Relaxed structures from a DFT study of Sn on Si's site in GeSi (F-43m); ordered model, neutral

They can include metastable forms, forms that only their symmetry keeps from distorting, and reference structures, such as a clean host or a free molecule. Many lattices were held, and may come from another functional.

A supercell with the defect (32 Ge, 31 Si and 1 Sn atoms), relaxed in r2SCAN:
64
Lattice="0 11.1066 0 -11.1066 0 0 0 0 11.1066" pbc="T T T"
Ge -5.553 0.002 0.001
Ge -2.776 2.776 0.001
Ge -11.105 5.554 0.001
Ge -8.331 8.331 0.001
Sn -9.719 1.387 1.389
Si -4.166 1.388 1.389
Si -6.916 4.191 1.386
Si -1.415 4.191 1.392
Si -9.719 6.942 1.389
Si -4.165 6.941 1.389
Si -6.915 9.691 1.392
Si -1.415 9.691 1.386
Ge -2.776 0.002 2.775
Ge -5.553 2.776 2.775
Ge -8.331 5.554 2.775
Ge -2.79 5.568 2.777
Ge -11.105 8.331 2.775
Ge -5.538 8.316 2.777
Ge -0.095 2.872 2.871
Ge -8.234 11.012 2.872
Si -6.916 1.385 4.192
Si -1.415 1.391 4.192
Si -9.722 4.191 4.192
Si -4.167 4.165 4.166
Si -6.942 6.94 4.166
Si -1.389 6.943 4.166
Si -9.716 9.691 4.192
Si -4.164 9.718 4.166
Ge -11.105 0.002 5.553
Ge -5.539 0 5.567
Ge -8.331 2.776 5.553
Ge -2.79 2.777 5.567
Ge -5.553 5.553 5.552
Ge 0 5.568 5.567
Ge -8.329 8.316 5.567
Ge -2.776 8.331 5.552
Si -9.719 1.388 6.942
Si -4.165 1.388 6.942
Si -6.942 4.165 6.941
Si -1.389 4.165 6.944
Si -9.719 6.941 6.942
Si -4.166 6.942 6.942
Si -6.942 9.718 6.944
Si -1.389 9.718 6.94
Ge -8.331 0.002 8.33
Ge -2.79 0 8.315
Ge -11.105 2.776 8.33
Ge -5.539 2.777 8.315
Ge -8.329 5.568 8.316
Ge -2.776 5.553 8.33
Ge -5.553 8.331 8.33
Ge 0 8.316 8.315
Si -6.916 1.391 9.693
Si -1.415 1.385 9.692
Si -9.716 4.191 9.693
Si -4.164 4.165 9.718
Si -6.942 6.943 9.719
Si -1.389 6.94 9.718
Si -9.722 9.691 9.692
Si -4.167 9.718 9.719
Ge -8.234 2.873 11.011
Ge -0.095 11.012 11.011
Ge -5.539 5.568 11.105
Ge -2.79 8.316 11.105

A supercell with the defect (108 Ge, 107 Si and 1 Sn atoms), relaxed in r2SCAN:
216
Lattice="0 16.6599 0 -16.6599 0 0 0 0 16.6599" pbc="T T T"
Ge -11.105 0.002 0.002
Ge -5.554 -0.001 -0.002
Ge -8.328 2.778 -0.001
Ge -2.778 2.775 0.002
Ge -16.658 5.555 0.002
Ge -5.554 5.555 -0.001
Ge -13.882 8.332 -0.001
Ge -2.778 8.331 -0.001
Ge -11.105 11.106 -0.001
Ge -0.001 11.106 -0.002
Ge -13.885 13.882 0.002
Ge -8.328 13.882 -0.001
Ge -2.799 13.861 -0.001
Sn -15.271 1.389 1.387
Si -9.715 1.388 1.389
Si -4.169 1.388 1.389
Si -12.463 4.197 1.385
Si -6.942 4.166 1.389
Si -1.42 4.196 1.393
Si -15.272 6.945 1.389
Si -9.704 6.956 1.389
Si -4.18 6.956 1.388
Si -12.494 9.718 1.389
Si -6.942 9.718 1.388
Si -1.39 9.718 1.389
Si -15.272 12.491 1.389
Si -9.704 12.48 1.388
Si -4.179 12.481 1.389
Si -12.464 15.24 1.393
Si -1.42 15.24 1.386
Si -6.942 15.27 1.389
Ge -8.328 -0.001 2.778
Ge -2.778 0.002 2.775
Ge -11.105 2.775 2.775
Ge -5.554 2.778 2.778
Ge -13.885 5.555 2.775
Ge -8.329 5.555 2.777
Ge -2.8 5.577 2.778
Ge -11.105 8.331 2.777
Ge -5.56 8.337 2.778
Ge -0.001 8.332 2.778
Ge -13.882 11.106 2.778
Ge -8.323 11.1 2.778
Ge -2.778 11.106 2.777
Ge -16.658 13.882 2.775
Ge -11.082 13.86 2.777
Ge -5.554 13.882 2.777
Ge -0.099 2.875 2.875
Ge -13.785 16.561 2.875
Si -12.464 1.384 4.197
Si -6.942 1.388 4.167
Si -1.42 1.391 4.196
Si -15.276 4.196 4.197
Si -9.719 4.164 4.165
Si -4.169 4.167 4.168
Si -12.496 6.941 4.165
Si -6.943 6.942 4.167
Si -1.391 6.946 4.168
Si -15.272 9.718 4.167
Si -9.718 9.717 4.167
Si -4.166 9.719 4.167
Si -12.493 12.491 4.168
Si -6.941 12.493 4.167
Si -1.389 12.494 4.165
Si -15.269 15.24 4.196
Si -9.714 15.269 4.168
Si -4.166 15.271 4.165
Ge -16.658 0.002 5.555
Ge -11.083 -0.001 5.576
Ge -5.554 0 5.555
Ge -13.885 2.775 5.554
Ge -8.328 2.778 5.554
Ge -2.799 2.778 5.576
Ge -11.107 5.553 5.553
Ge -5.555 5.556 5.555
Ge -0.001 5.577 5.576
Ge -13.882 8.331 5.554
Ge -8.33 8.33 5.554
Ge -2.779 8.333 5.555
Ge -11.104 11.105 5.555
Ge -5.553 11.107 5.554
Ge 0 11.106 5.555
Ge -13.882 13.861 5.576
Ge -8.327 13.881 5.555
Ge -2.776 13.884 5.553
Si -15.272 1.388 6.946
Si -12.496 4.164 6.942
Si -6.943 4.166 6.943
Si -1.391 4.167 6.946
Si -9.719 6.941 6.942
Si -4.166 6.942 6.943
Si -12.494 9.717 6.943
Si -6.942 9.718 6.942
Si -1.39 9.719 6.943
Si -9.718 12.494 6.943
Si -4.165 12.495 6.942
Si -12.493 15.269 6.946
Si -6.941 15.27 6.943
Si -1.389 15.271 6.942
Si -9.704 1.389 6.956
Si -4.179 1.388 6.956
Si -15.271 6.956 6.956
Si -15.272 12.481 6.956
Ge -13.882 -0.001 8.331
Ge -2.778 0 8.331
Ge -11.105 2.778 8.331
Ge -5.56 2.779 8.336
Ge -0.001 2.778 8.331
Ge -13.882 5.555 8.331
Ge -8.33 5.555 8.329
Ge -2.778 5.556 8.332
Ge -11.105 8.33 8.329
Ge -5.553 8.331 8.33
Ge -0.002 8.337 8.336
Ge -13.881 11.1 8.336
Ge -8.329 11.107 8.33
Ge -2.778 11.107 8.329
Ge -11.104 13.882 8.332
Ge -5.553 13.882 8.329
Ge 0 13.882 8.331
Ge -8.323 16.658 8.336
Si -12.494 1.388 9.719
Si -6.942 1.388 9.719
Si -1.39 1.388 9.718
Si -15.272 4.166 9.719
Si -9.718 4.166 9.718
Si -4.166 4.166 9.719
Si -12.494 6.942 9.718
Si -6.942 6.942 9.719
Si -1.39 6.942 9.719
Si -15.272 9.718 9.719
Si -9.718 9.718 9.719
Si -4.166 9.718 9.719
Si -12.494 12.494 9.719
Si -6.942 12.494 9.719
Si -1.39 12.493 9.718
Si -15.272 15.27 9.718
Si -9.718 15.269 9.719
Si -4.166 15.27 9.718
Ge -11.105 0 11.105
Ge -0.001 -0.001 11.105
Ge -13.882 2.778 11.105
Ge -8.323 2.779 11.1
Ge -2.778 2.778 11.105
Ge -11.104 5.556 11.104
Ge -5.553 5.555 11.107
Ge 0 5.555 11.105
Ge -13.881 8.337 11.1
Ge -8.329 8.331 11.106
Ge -2.778 8.33 11.107
Ge -11.105 11.107 11.107
Ge -5.553 11.107 11.106
Ge -0.002 11.1 11.1
Ge -13.882 13.882 11.105
Ge -8.33 13.882 11.107
Ge -2.778 13.881 11.104
Ge -5.56 16.658 11.1
Si -15.272 1.388 12.491
Si -9.704 1.387 12.481
Si -4.18 1.389 12.481
Si -12.493 4.167 12.491
Si -6.941 4.166 12.494
Si -1.388 4.164 12.495
Si -9.718 6.942 12.495
Si -4.165 6.941 12.495
Si -15.272 6.956 12.481
Si -12.494 9.719 12.494
Si -6.942 9.718 12.495
Si -1.39 9.717 12.494
Si -15.271 12.48 12.481
Si -9.719 12.495 12.495
Si -4.166 12.494 12.495
Si -12.496 15.271 12.495
Si -6.943 15.269 12.494
Si -1.391 15.269 12.491
Ge -13.885 0.002 13.882
Ge -8.329 0 13.881
Ge -2.8 -0.001 13.859
Ge -16.658 2.775 13.882
Ge -11.083 2.778 13.859
Ge -5.554 2.778 13.882
Ge -13.881 5.577 13.859
Ge -8.327 5.556 13.881
Ge -2.776 5.553 13.883
Ge -11.104 8.332 13.881
Ge -5.553 8.33 13.882
Ge 0 8.331 13.881
Ge -13.882 11.106 13.882
Ge -8.33 11.107 13.882
Ge -2.778 11.105 13.881
Ge -11.107 13.884 13.883
Ge -5.555 13.882 13.881
Ge -0.001 13.86 13.859
Si -12.463 1.392 15.24
Si -1.42 1.384 15.24
Si -15.268 4.197 15.24
Si -15.276 15.24 15.24
Si -6.942 1.388 15.271
Si -9.714 4.167 15.269
Si -4.165 4.164 15.272
Si -12.493 6.946 15.269
Si -6.941 6.942 15.27
Si -1.388 6.941 15.272
Si -15.272 9.718 15.271
Si -9.718 9.719 15.27
Si -4.166 9.717 15.27
Si -12.496 12.494 15.272
Si -6.943 12.494 15.27
Si -1.391 12.491 15.269
Si -9.719 15.271 15.272
Si -4.169 15.269 15.269
Ge -13.782 2.878 16.559
Ge -0.099 16.561 16.561
Ge -11.083 5.577 16.658
Ge -8.323 8.337 16.657
Ge -5.56 11.1 16.658

A supercell with the defect (32 Ge, 31 Si and 1 Sn atoms), relaxed in HSE06 with r2SCAN's correction to the forces for the k-mesh:
64
Lattice="0 11.0927 0 -11.0927 0 0 0 0 11.0927" pbc="T T T"
Ge -5.545 0.002 0.001
Ge -2.772 2.773 0
Ge -11.091 5.548 0.001
Ge -8.32 8.321 0
Sn -9.707 1.385 1.388
Si -4.16 1.386 1.387
Si -6.908 4.185 1.385
Si -1.414 4.186 1.39
Si -9.707 6.933 1.387
Si -4.161 6.932 1.388
Si -6.907 9.679 1.39
Si -1.414 9.679 1.384
Ge -2.772 0.003 2.771
Ge -5.546 2.773 2.771
Ge -8.32 5.548 2.771
Ge -2.786 5.561 2.773
Ge -11.091 8.321 2.771
Ge -5.531 8.306 2.773
Ge -0.094 2.869 2.867
Ge -8.224 10.999 2.867
Si -6.907 1.383 4.187
Si -1.414 1.389 4.187
Si -9.709 4.186 4.187
Si -4.162 4.159 4.161
Si -6.933 6.931 4.161
Si -1.387 6.934 4.161
Si -9.704 9.679 4.187
Si -4.159 9.705 4.16
Ge -11.09 0.003 5.545
Ge -8.32 2.773 5.546
Ge -5.546 5.547 5.545
Ge -2.772 8.321 5.545
Ge -5.532 0 5.56
Ge -2.787 2.774 5.56
Ge 0 5.561 5.56
Ge -8.318 8.306 5.56
Si -9.707 1.386 6.934
Si -4.161 1.385 6.934
Si -6.933 4.159 6.932
Si -1.388 4.159 6.935
Si -9.707 6.932 6.934
Si -4.161 6.933 6.934
Si -6.934 9.705 6.935
Si -1.387 9.705 6.932
Ge -8.32 0.002 8.319
Ge -2.786 0 8.305
Ge -11.091 2.773 8.319
Ge -5.532 2.774 8.305
Ge -2.772 5.547 8.319
Ge -8.318 5.561 8.305
Ge -5.546 8.321 8.32
Ge 0 8.306 8.304
Si -6.908 1.388 9.681
Si -1.414 1.383 9.68
Si -9.705 4.185 9.681
Si -4.159 4.159 9.707
Si -6.934 6.934 9.707
Si -1.388 6.931 9.707
Si -9.71 9.679 9.68
Si -4.162 9.705 9.707
Ge -8.225 2.868 10.998
Ge -0.094 10.999 10.997
Ge -5.532 5.561 11.091
Ge -2.787 8.306 11.091

A supercell with the defect (32 Ge, 31 Si and 1 Sn atoms), relaxed in PBEsol with r2SCAN's correction to the forces for the k-mesh:
64
Lattice="0 11.1205 0 -11.1205 0 0 0 0 11.1205" pbc="T T T"
Ge -5.56 0.002 0.001
Ge -2.779 2.78 0
Ge -11.118 5.561 0.001
Ge -8.341 8.342 0.001
Sn -9.731 1.389 1.391
Si -4.171 1.39 1.39
Si -6.924 4.196 1.389
Si -1.417 4.197 1.393
Si -4.171 6.949 1.39
Si -9.731 6.951 1.39
Si -6.924 9.703 1.393
Si -1.418 9.703 1.389
Ge -2.779 0.003 2.778
Ge -5.56 2.78 2.778
Ge -8.341 5.561 2.778
Ge -2.794 5.575 2.781
Ge -11.119 8.342 2.778
Ge -5.545 8.326 2.78
Ge -0.095 2.876 2.875
Ge -8.244 11.025 2.875
Si -6.924 1.388 4.198
Si -1.417 1.391 4.197
Si -9.733 4.197 4.197
Si -4.172 4.17 4.171
Si -6.951 6.948 4.171
Si -1.391 6.952 4.171
Si -9.729 9.703 4.198
Si -4.169 9.73 4.171
Ge -11.118 0.002 5.56
Ge -5.545 -0.001 5.574
Ge -8.341 2.78 5.559
Ge -2.794 2.781 5.574
Ge -5.56 5.56 5.559
Ge -0.001 5.575 5.574
Ge -8.339 8.326 5.574
Ge -2.779 8.342 5.559
Si -6.951 4.17 6.95
Si -1.39 9.73 6.949
Si -9.731 1.39 6.951
Si -4.171 1.389 6.951
Si -1.391 4.17 6.952
Si -9.731 6.949 6.951
Si -4.171 6.951 6.951
Si -6.951 9.73 6.953
Ge -8.341 0.002 8.34
Ge -2.794 -0.001 8.325
Ge -11.119 2.78 8.34
Ge -5.546 2.781 8.326
Ge -8.339 5.575 8.326
Ge -2.779 5.561 8.34
Ge -5.56 8.342 8.341
Ge 0 8.326 8.325
Si -6.925 1.391 9.705
Si -1.417 1.388 9.704
Si -9.729 4.196 9.705
Si -4.17 4.17 9.731
Si -1.391 6.948 9.731
Si -6.951 6.951 9.731
Si -9.733 9.703 9.704
Si -4.172 9.73 9.731
Ge -8.245 2.876 11.025
Ge -0.095 11.026 11.025
Ge -5.546 5.575 11.119
Ge -2.794 8.326 11.119
